Hexagonal Rb2Ag2SeTe from first principles

The starting structure is a calculated one from the Open Quantum Materials Database.

HSE06: hybrid DFT (our DFT code), gave the structure
r2SCAN: meta-GGA DFT (our DFT code), relaxed for itself
r2SCAN+SOC: meta-GGA DFT (our DFT code), relaxed for itself
PET-MAD-S 1.6: machine-learned potential, relaxed for itself

Computing times, on virtual CPUs of a shared AMD EPYC server
Method | k-points | One run
HSE06 (our DFT code) | 7×7×3 | 57 s on 4 CPUs
r2SCAN (our DFT code) | 7×7×3 | 41 s on 1 CPU
r2SCAN+SOC (our DFT code) | 7×7×3 | 88 s on 1 CPU
ωB97X (VASP) | 4×4×2 | not given
PET-MAD-S 1.6 | n/a | under 1 s on 1 CPU
One run is the wall time to compute the 6-atom cell from scratch, at fixed geometry with those k-points, plus any analysis of its bands, orbitals and charges, which differs between methods. Semilocal runs correct the energies, forces and stresses of ωB97X (VASP) for a coarse k-mesh, and a single run's time leaves them out.

data_Rb2Ag2SeTe
_symmetry_space_group_name_H-M 'P-6m2'
_symmetry_Int_Tables_number 187
_cell_length_a 4.716
_cell_length_b 4.716
_cell_length_c 10.218
_cell_angle_alpha 90
_cell_angle_beta 90
_cell_angle_gamma 120
loop_
_atom_site_label
_atom_site_fract_x
_atom_site_fract_y
_atom_site_fract_z
Se1 0.6667 0.3333 0
Rb1 0 0 0.2405
Ag1 0.3333 0.6667 0
Ag2 0.6667 0.3333 0.5
Te1 0.3333 0.6667 0.5

Property | HSE06 | r2SCAN | r2SCAN+SOC | PET-MAD-S 1.6
Band gap (eV) | 0.70 | 0.26 | 0.11 | n/a
Formation energy (eV/atom) | −0.769 | −0.782 | −0.778 | −0.798
Volume per atom (Å³) | 32.80 | 32.15 | 32.14 | 32.20
Bulk modulus (GPa) | n/a | n/a | n/a | 28
Shear modulus (GPa) | n/a | n/a | n/a | 16
Debye temperature from elasticity (K) | n/a | n/a | n/a | 183
Highest TO phonon at Γ (cm⁻¹) | 154 | 155 | n/a | 156

ωB97X typically makes a semiconductor's gap 4.2 eV too wide. The hybrid ωB97X in the program VASP disagrees on the band gap, giving 4.77 eV. LDA in our DFT code disagrees on the volume per atom, giving 29.39 Å³.

At 0 K, HSE06 finds no imaginary vibration at the zone centre.